Relaxed structures: KSrBi

In KSrBi, a fraction x of the Sr atoms was replaced by Cd. Every composition used one cell of 12 atoms with 4 of these sites, and the atoms and the lattice relaxed.

KSrBi (P4/nmm), relaxed in r2SCAN (VASP):
{"group": "P4/nmm", "origin": 2, "cell": {"a": 5.687, "c": 8.555}, "sites": [["Bi", "2c", 0.25, 0.25, 0.7878], ["K", "2c", 0.25, 0.25, 0.3746], ["Sr", "2a", 0.25, 0.75, 0]]}

KSrBi (P4/nmm), relaxed in rSCAN (VASP):
{"group": "P4/nmm", "origin": 2, "cell": {"a": 5.71, "c": 8.57}, "sites": [["Bi", "2c", 0.25, 0.25, 0.2109], ["K", "2c", 0.25, 0.25, 0.6246], ["Sr", "2a", 0.25, 0.75, 0]]}

KSrBi (P4/nmm), relaxed in B1WC (VASP):
{"group": "P4/nmm", "origin": 2, "cell": {"a": 5.624, "c": 8.502}, "sites": [["Bi", "2c", 0.25, 0.25, 0.2122], ["K", "2c", 0.25, 0.25, 0.6252], ["Sr", "2a", 0.25, 0.75, 0]]}

K4Sr3CdBi4 (I-42m), relaxed in PBEsol (VASP):
{"group": "I-42m", "cell": {"a": 7.699, "c": 16.79}, "sites": [["Bi", "8i", 0.2358, 0.2358, 0.1072], ["Cd", "2a", 0, 0, 0], ["K", "8i", 0.2133, 0.2133, 0.8166], ["Sr", "2b", 0, 0, 0.5], ["Sr", "4c", 0, 0.5, 0]]}

K2SrCdBi2 (P-4m2), relaxed in r2SCAN (VASP):
{"group": "P-4m2", "cell": {"a": 5.18, "c": 8.653}, "sites": [["Bi", "2g", 0, 0.5, 0.7775], ["Cd", "1b", 0.5, 0.5, 0], ["K", "2g", 0, 0.5, 0.3536], ["Sr", "1a", 0, 0, 0]]}

K2SrCdBi2 (P-4m2), relaxed in PBEsol (VASP):
{"group": "P-4m2", "cell": {"a": 5.115, "c": 8.579}, "sites": [["Bi", "2g", 0, 0.5, 0.7771], ["Cd", "1b", 0.5, 0.5, 0], ["K", "2g", 0, 0.5, 0.3529], ["Sr", "1a", 0, 0, 0]]}

K2SrCdBi2 (P-4m2), relaxed in LDA (GPAW):
{"group": "P-4m2", "cell": {"a": 5.023, "c": 8.381}, "sites": [["Bi", "2g", 0, 0.5, 0.774], ["Cd", "1b", 0.5, 0.5, 0], ["K", "2g", 0, 0.5, 0.3523], ["Sr", "1a", 0, 0, 0]]}

K2SrCdBi2 (P-4m2), relaxed in rSCAN (VASP):
{"group": "P-4m2", "cell": {"a": 5.191, "c": 8.678}, "sites": [["Bi", "2g", 0, 0.5, 0.7781], ["Cd", "1b", 0.5, 0.5, 0], ["K", "2g", 0, 0.5, 0.3536], ["Sr", "1a", 0, 0, 0]]}

K2SrCdBi2 (P-4m2), relaxed in B1WC (VASP):
{"group": "P-4m2", "cell": {"a": 5.108, "c": 8.592}, "sites": [["Bi", "2g", 0, 0.5, 0.7789], ["Cd", "1b", 0.5, 0.5, 0], ["K", "2g", 0, 0.5, 0.3538], ["Sr", "1a", 0, 0, 0]]}

K4SrCd3Bi4 (I-42m), relaxed in PBEsol (VASP):
{"group": "I-42m", "cell": {"a": 7.144, "c": 16.655}, "sites": [["Bi", "8i", 0.2378, 0.2378, 0.3924], ["Cd", "2b", 0, 0, 0.5], ["Cd", "4c", 0, 0.5, 0], ["K", "8i", 0.2398, 0.2398, 0.6719], ["Sr", "2a", 0, 0, 0]]}

KCdBi (P4/nmm), relaxed in r2SCAN (VASP):
{"group": "P4/nmm", "origin": 2, "cell": {"a": 4.951, "c": 8.325}, "sites": [["Bi", "2c", 0.25, 0.25, 0.2148], ["Cd", "2a", 0.25, 0.75, 0], ["K", "2c", 0.25, 0.25, 0.6668]]}

KCdBi (P4/nmm), relaxed in PBEsol (VASP):
{"group": "P4/nmm", "origin": 2, "cell": {"a": 4.886, "c": 8.3}, "sites": [["Bi", "2c", 0.25, 0.25, 0.7847], ["Cd", "2a", 0.25, 0.75, 0], ["K", "2c", 0.25, 0.25, 0.333]]}

KCdBi (P4/nmm), relaxed in OFR2 (VASP):
{"group": "P4/nmm", "origin": 2, "cell": {"a": 4.885, "c": 8.196}, "sites": [["Bi", "2c", 0.25, 0.25, 0.7828], ["Cd", "2a", 0.25, 0.75, 0], ["K", "2c", 0.25, 0.25, 0.3341]]}

KCdBi (P4/nmm), relaxed in LDA (SIESTA):
{"group": "P4/nmm", "origin": 2, "cell": {"a": 4.765, "c": 8.046}, "sites": [["Bi", "2c", 0.25, 0.25, 0.2231], ["Cd", "2a", 0.25, 0.75, 0], ["K", "2c", 0.25, 0.25, 0.6697]]}
